Relaxed structures: MnFe2Co

Films of MnFe2Co with (110) faces were cut to different thicknesses. Each has the bulk's composition, and bare surfaces. The in-plane lattice was held at the bulk's, and all atoms relaxed.

The (110) surface of MnFe2Co (P4mm), 3.9 Å film, spin-polarized, relaxed in PBEsol:
8
Lattice="5.6052 0 0 0 3.9409 0 0 0 14.9704" pbc="T T F"
Mn 2.72 0 6.217
Fe 0.076 0 6.387
Co 1.367 1.97 6.653
Fe 4.244 1.97 6.733
Fe 4.244 0 8.238
Co 1.367 0 8.317
Fe 0.076 1.97 8.583
Mn 2.72 1.97 8.754
